Relaxed structures: Li2PtSb

In Li2PtSb, one Sb atom in 8 was replaced by Si, Pb or Bi. All runs used one cell of 32 atoms, in which the atoms and the lattice relaxed.

Si substituting for Sb in Li2PtSb (F-43m), 1 in 8, relaxed in PBE (VASP):
{"group": "F-43m", "cell": {"a": 12.619}, "sites": [["Li", "4c", 0.25, 0.25, 0.25], ["Li", "4d", 0.25, 0.25, 0.75], ["Li", "16e", 0.1177, 0.1177, 0.8823], ["Li", "16e", 0.1233, 0.1233, 0.3767], ["Li", "24f", 0, 0, 0.2499], ["Pt", "16e", 0.1141, 0.1141, 0.1141], ["Pt", "16e", 0.1239, 0.1239, 0.6239], ["Sb", "4b", 0, 0, 0.5], ["Sb", "24g", 0.0002, 0.25, 0.25], ["Si", "4a", 0, 0, 0]]}

Pb substituting for Sb in Li2PtSb (F-43m), 1 in 8, relaxed in PBE (VASP):
{"group": "F-43m", "cell": {"a": 12.752}, "sites": [["Li", "4c", 0.25, 0.25, 0.25], ["Li", "4d", 0.25, 0.25, 0.75], ["Li", "16e", 0.1257, 0.1257, 0.3743], ["Li", "16e", 0.1266, 0.1266, 0.8734], ["Li", "24f", 0, 0, 0.2507], ["Pb", "4a", 0, 0, 0], ["Pt", "16e", 0.1249, 0.1249, 0.6249], ["Pt", "16e", 0.1292, 0.1292, 0.1292], ["Sb", "4b", 0, 0, 0.5], ["Sb", "24g", 0.0007, 0.25, 0.75]]}

Bi substituting for Sb in Li2PtSb (F-43m), 1 in 8, relaxed in PBE (VASP):
{"group": "F-43m", "cell": {"a": 12.763}, "sites": [["Bi", "4a", 0, 0, 0], ["Li", "4c", 0.25, 0.25, 0.25], ["Li", "4d", 0.25, 0.25, 0.75], ["Li", "16e", 0.1259, 0.1259, 0.3741], ["Li", "16e", 0.1275, 0.1275, 0.8725], ["Li", "24f", 0, 0, 0.2509], ["Pt", "16e", 0.1253, 0.1253, 0.6253], ["Pt", "16e", 0.1293, 0.1293, 0.1293], ["Sb", "4b", 0, 0, 0.5], ["Sb", "24g", 0.0003, 0.25, 0.75]]}
